Relaxed structures: TiMoN2

Biaxial strain was applied to TiMoN2 in the (0001) plane. Positive strain is tensile. The atoms and the rest of the lattice relaxed, so that the only stress is the imposed one.

TiMoN2 (P3m1), -1.2% biaxial strain in the (0001) plane, relaxed in PBE (VASP):
{"group": "P3m1", "cell": {"a": 2.854, "c": 22.173}, "sites": [["Mo", "1a", 0, 0, 0.3088], ["Mo", "1a", 0, 0, 0.5603], ["Mo", "1a", 0, 0, 0.6891], ["Mo", "1a", 0, 0, 0.8175], ["N", "1b", "1/3", "2/3", 0.1229], ["N", "1b", "1/3", "2/3", 0.3736], ["N", "1b", "1/3", "2/3", 0.6251], ["N", "1b", "1/3", "2/3", 0.8822], ["N", "1c", "2/3", "1/3", 0.0037], ["N", "1c", "2/3", "1/3", 0.2438], ["N", "1c", "2/3", "1/3", 0.4956], ["N", "1c", "2/3", "1/3", 0.7531], ["Ti", "1a", 0, 0, 0.0632], ["Ti", "1a", 0, 0, 0.1835], ["Ti", "1a", 0, 0, 0.4347], ["Ti", "1a", 0, 0, 0.9429]]}

TiMoN2 (P3m1), +1.2% biaxial strain in the (0001) plane, relaxed in PBE (VASP):
{"group": "P3m1", "cell": {"a": 2.923, "c": 21.861}, "sites": [["Mo", "1a", 0, 0, 0.3085], ["Mo", "1a", 0, 0, 0.5608], ["Mo", "1a", 0, 0, 0.6893], ["Mo", "1a", 0, 0, 0.8175], ["N", "1b", "1/3", "2/3", 0.1224], ["N", "1b", "1/3", "2/3", 0.3734], ["N", "1b", "1/3", "2/3", 0.6254], ["N", "1b", "1/3", "2/3", 0.883], ["N", "1c", "2/3", "1/3", 0.004], ["N", "1c", "2/3", "1/3", 0.2429], ["N", "1c", "2/3", "1/3", 0.4955], ["N", "1c", "2/3", "1/3", 0.7534], ["Ti", "1a", 0, 0, 0.0632], ["Ti", "1a", 0, 0, 0.183], ["Ti", "1a", 0, 0, 0.4347], ["Ti", "1a", 0, 0, 0.9431]]}

TiMoN2 (P3m1), +2.4% biaxial strain in the (0001) plane, relaxed in PBE (VASP):
{"group": "P3m1", "cell": {"a": 2.958, "c": 21.705}, "sites": [["Mo", "1a", 0, 0, 0.3084], ["Mo", "1a", 0, 0, 0.5609], ["Mo", "1a", 0, 0, 0.6893], ["Mo", "1a", 0, 0, 0.8175], ["N", "1b", "1/3", "2/3", 0.1222], ["N", "1b", "1/3", "2/3", 0.3733], ["N", "1b", "1/3", "2/3", 0.6255], ["N", "1b", "1/3", "2/3", 0.8834], ["N", "1c", "2/3", "1/3", 0.0041], ["N", "1c", "2/3", "1/3", 0.2425], ["N", "1c", "2/3", "1/3", 0.4954], ["N", "1c", "2/3", "1/3", 0.7536], ["Ti", "1a", 0, 0, 0.0632], ["Ti", "1a", 0, 0, 0.1829], ["Ti", "1a", 0, 0, 0.4346], ["Ti", "1a", 0, 0, 0.9431]]}

TiMoN2 (P3m1), +2.4% biaxial strain in the (0001) plane, other dimensions held, relaxed in PBE (VASP):
{"group": "P3m1", "cell": {"a": 2.958, "c": 22.02}, "sites": [["Mo", "1a", 0, 0, 0.3086], ["Mo", "1a", 0, 0, 0.561], ["Mo", "1a", 0, 0, 0.6893], ["Mo", "1a", 0, 0, 0.8173], ["N", "1b", "1/3", "2/3", 0.1223], ["N", "1b", "1/3", "2/3", 0.3734], ["N", "1b", "1/3", "2/3", 0.6254], ["N", "1b", "1/3", "2/3", 0.8828], ["N", "1c", "2/3", "1/3", 0.004], ["N", "1c", "2/3", "1/3", 0.2429], ["N", "1c", "2/3", "1/3", 0.4957], ["N", "1c", "2/3", "1/3", 0.7533], ["Ti", "1a", 0, 0, 0.0631], ["Ti", "1a", 0, 0, 0.1831], ["Ti", "1a", 0, 0, 0.4348], ["Ti", "1a", 0, 0, 0.9429]]}
